Relaxed structures: Tl3AsSeS2

In Tl3AsSeS2, every Tl atom was replaced by Al, Ga, Sb or Au. Each began in the structure of Tl3AsSeS2, and the atoms and the lattice relaxed within its symmetry.

Tl3AsSeS2 (Cm), relaxed in r2SCAN+rVV10 (VASP):
{"group": "Cm", "cell": {"a": 7.135, "b": 10.098, "c": 6.007, "beta": 117.6}, "sites": [["As", "2a", 0.2926, 0, 0.3178], ["S", "4b", 0.0788, 0.1737, 0.2628], ["Se", "2a", 0.3338, 0, 0.9397], ["Tl", "2a", 0.3487, 0.5, 0.4655], ["Tl", "4b", 0.1392, 0.2944, 0.8312]]}

Tl3AsSeS2 (Cm), relaxed in rev-vdW-DF2 (Quantum ESPRESSO):
{"group": "Cm", "cell": {"a": 7.198, "b": 10.156, "c": 6.017, "beta": 117.58}, "sites": [["As", "2a", 0.2933, 0, 0.3204], ["S", "4b", 0.0776, 0.1755, 0.2633], ["Se", "2a", 0.3338, 0, 0.9368], ["Tl", "2a", 0.3483, 0.5, 0.4634], ["Tl", "4b", 0.1402, 0.2942, 0.8318]]}

Tl3AsSeS2 (Cm), relaxed in LDA (VASP):
{"group": "Cm", "cell": {"a": 6.877, "b": 9.986, "c": 5.802, "beta": 117.74}, "sites": [["As", "2a", 0.2984, 0, 0.333], ["S", "4b", 0.0722, 0.175, 0.2614], ["Se", "2a", 0.3628, 0, 0.9515], ["Tl", "2a", 0.3413, 0.5, 0.4657], ["Tl", "4b", 0.132, 0.2861, 0.819]]}

Tl3AsSeS2 (Cm), relaxed in optB88-vdW (CP2K):
{"group": "Cm", "cell": {"a": 7.428, "b": 9.884, "c": 6.162, "beta": 117.2}, "sites": [["As", "2a", 0.2906, 0, 0.3089], ["S", "4b", 0.0887, 0.1831, 0.2755], ["Se", "2a", 0.2857, 0, 0.9047], ["Tl", "2a", 0.3417, 0.5, 0.451], ["Tl", "4b", 0.1578, 0.3065, 0.8477]]}

Al3AsSeS2 (Cm), unstable to distortion according to a learned potential, relaxed in rev-vdW-DF2 (Quantum ESPRESSO):
{"group": "Cm", "cell": {"a": 6.365, "b": 10.462, "c": 5.356, "beta": 125.14}, "sites": [["Al", "2a", 0.0208, 0.5, 0.3088], ["Al", "4b", 0.1099, 0.2394, 0.7569], ["As", "2a", 0.4835, 0.5, 0.5654], ["S", "4b", 0.2973, 0.1732, 0.2697], ["Se", "2a", 0.1814, 0.5, 0.9836]]}

Al3AsSeS2 (Cm), unstable to distortion according to a learned potential, relaxed in optB88-vdW (CP2K):
{"group": "Cm", "cell": {"a": 6.48, "b": 10.521, "c": 5.453, "beta": 125.31}, "sites": [["Al", "2a", 0.0248, 0.5, 0.3027], ["Al", "4b", 0.0963, 0.2394, 0.7584], ["As", "2a", 0.4815, 0.5, 0.5635], ["S", "4b", 0.3078, 0.1716, 0.2701], ["Se", "2a", 0.1855, 0.5, 0.9878]]}

Ga3AsSeS2 (Cm), relaxed in rev-vdW-DF2 (Quantum ESPRESSO):
{"group": "Cm", "cell": {"a": 6.392, "b": 10.042, "c": 5.713, "beta": 117.26}, "sites": [["As", "2a", 0.3101, 0, 0.3184], ["Ga", "2a", 0.3863, 0.5, 0.4927], ["Ga", "4b", 0.1123, 0.2799, 0.8437], ["S", "4b", 0.0547, 0.1735, 0.2458], ["Se", "2a", 0.3808, 0, 0.9209]]}

Sb3AsSeS2 (Cm), unstable to distortion according to a learned potential, relaxed in r2SCAN+rVV10 (VASP) (doubtful: two programs disagree under rev-vdW-DF2):
{"group": "Cm", "cell": {"a": 6.326, "b": 11.101, "c": 6.281, "beta": 116.21}, "sites": [["As", "2a", 0.0814, 0, 0.3023], ["S", "4b", 0.2318, 0.1648, 0.208], ["Sb", "2a", 0.258, 0.5, 0.6206], ["Sb", "4b", 0.0078, 0.2242, 0.7851], ["Se", "2a", 0.1815, 0.5, 0.0021]]}

Sb3AsSeS2 (Cm), unstable to distortion according to a learned potential, relaxed in rev-vdW-DF2 (Quantum ESPRESSO) (doubtful: two programs disagree under rev-vdW-DF2):
{"group": "Cm", "cell": {"a": 6.342, "b": 11.201, "c": 6.184, "beta": 117.76}, "sites": [["As", "2a", 0.0974, 0, 0.321], ["S", "4b", 0.2437, 0.1659, 0.2149], ["Sb", "2a", 0.2428, 0.5, 0.6042], ["Sb", "4b", 0.4955, 0.2736, 0.7754], ["Se", "2a", 0.1813, 0.5, 0.0052]]}

Sb3AsSeS2 (Cm), unstable to distortion according to a learned potential, relaxed in LDA (VASP):
{"group": "Cm", "cell": {"a": 6.23, "b": 10.908, "c": 5.866, "beta": 117.83}, "sites": [["As", "2a", 0.1201, 0, 0.3477], ["S", "4b", 0.2511, 0.1679, 0.2168], ["Sb", "2a", 0.2236, 0.5, 0.5791], ["Sb", "4b", 0.4798, 0.2682, 0.7589], ["Se", "2a", 0.1945, 0.5, 0.0329]]}

Sb3AsSeS2 (Cm), unstable to distortion according to a learned potential, relaxed in optB88-vdW (CP2K):
{"group": "Cm", "cell": {"a": 6.386, "b": 11.626, "c": 6.396, "beta": 118.94}, "sites": [["As", "2a", 0.4336, 0.5, 0.7], ["S", "4b", 0.2592, 0.3389, 0.7692], ["Sb", "2a", 0.2328, 0, 0.4033], ["Sb", "4b", 0.4879, 0.2789, 0.2054], ["Se", "2a", 0.3394, 0, 0.0366]]}

Au3AsSeS2 (Cm), unstable to distortion according to a learned potential, relaxed in rev-vdW-DF2 (Quantum ESPRESSO):
{"group": "Cm", "cell": {"a": 7.137, "b": 11.181, "c": 4.937, "beta": 126.39}, "sites": [["As", "2a", 0.157, 0, 0.4632], ["Au", "2a", 0.1579, 0.5, 0.471], ["Au", "4b", 0.4581, 0.2771, 0.7173], ["S", "4b", 0.262, 0.1504, 0.2458], ["Se", "2a", 0.2448, 0.5, 0.0507]]}

Au3AsSeS2 (Cm), unstable to distortion according to a learned potential, relaxed in LDA (VASP):
{"group": "Cm", "cell": {"a": 6.877, "b": 10.797, "c": 4.894, "beta": 126.34}, "sites": [["As", "2a", 0.1559, 0, 0.4709], ["Au", "2a", 0.1447, 0.5, 0.4635], ["Au", "4b", 0.4633, 0.286, 0.7122], ["S", "4b", 0.2685, 0.152, 0.2535], ["Se", "2a", 0.2358, 0.5, 0.0453]]}

Au3AsSeS2 (Cm), unstable to distortion according to a learned potential, relaxed in optB88-vdW (CP2K):
{"group": "Cm", "cell": {"a": 7.226, "b": 11.229, "c": 5.024, "beta": 126.78}, "sites": [["As", "2a", 0.156, 0, 0.4597], ["Au", "2a", 0.1614, 0.5, 0.4729], ["Au", "4b", 0.4569, 0.2778, 0.7174], ["S", "4b", 0.2623, 0.1506, 0.247], ["Se", "2a", 0.2442, 0.5, 0.0495]]}

Sb3AsSeS2 (Cm), held on the lattice of Tl3AsSeS2, relaxed in r2SCAN+rVV10 (VASP):
{"group": "Cm", "cell": {"a": 7.135, "b": 10.093, "c": 6.01, "beta": 117.6}, "sites": [["As", "2a", 0.2097, 0, 0.3983], ["S", "4b", 0.0652, 0.1896, 0.1812], ["Sb", "2a", 0.369, 0.5, 0.4981], ["Sb", "4b", 0.1433, 0.2015, 0.8208], ["Se", "2a", 0.4152, 0, 0.0105]]}

Sb3AsSeS2 (Cm), held on the lattice of Tl3AsSeS2, relaxed in rev-vdW-DF2 (Quantum ESPRESSO):
{"group": "Cm", "cell": {"a": 7.19, "b": 10.173, "c": 6.02, "beta": 117.64}, "sites": [["As", "2a", 0.2147, 0, 0.4021], ["S", "4b", 0.0644, 0.1913, 0.1832], ["Sb", "2a", 0.3703, 0.5, 0.4954], ["Sb", "4b", 0.1417, 0.2046, 0.8181], ["Se", "2a", 0.4139, 0, 0.0108]]}

Sb3AsSeS2 (Cm), held on the lattice of Tl3AsSeS2, relaxed in LDA (VASP):
{"group": "Cm", "cell": {"a": 6.876, "b": 9.976, "c": 5.809, "beta": 117.76}, "sites": [["As", "2a", 0.2338, 0, 0.406], ["S", "4b", 0.0612, 0.1914, 0.1878], ["Sb", "2a", 0.3691, 0.5, 0.4947], ["Sb", "4b", 0.1352, 0.219, 0.8064], ["Se", "2a", 0.4155, 0, 0.0219]]}

Sb3AsSeS2 (Cm), held on the lattice of Tl3AsSeS2, relaxed in optB88-vdW (CP2K):
{"group": "Cm", "cell": {"a": 7.427, "b": 9.871, "c": 6.169, "beta": 117.21}, "sites": [["As", "2a", 0.21, 0, 0.3972], ["S", "4b", 0.0679, 0.1972, 0.184], ["Sb", "2a", 0.3749, 0.5, 0.4965], ["Sb", "4b", 0.1413, 0.2092, 0.8217], ["Se", "2a", 0.4079, 0, 0.0058]]}
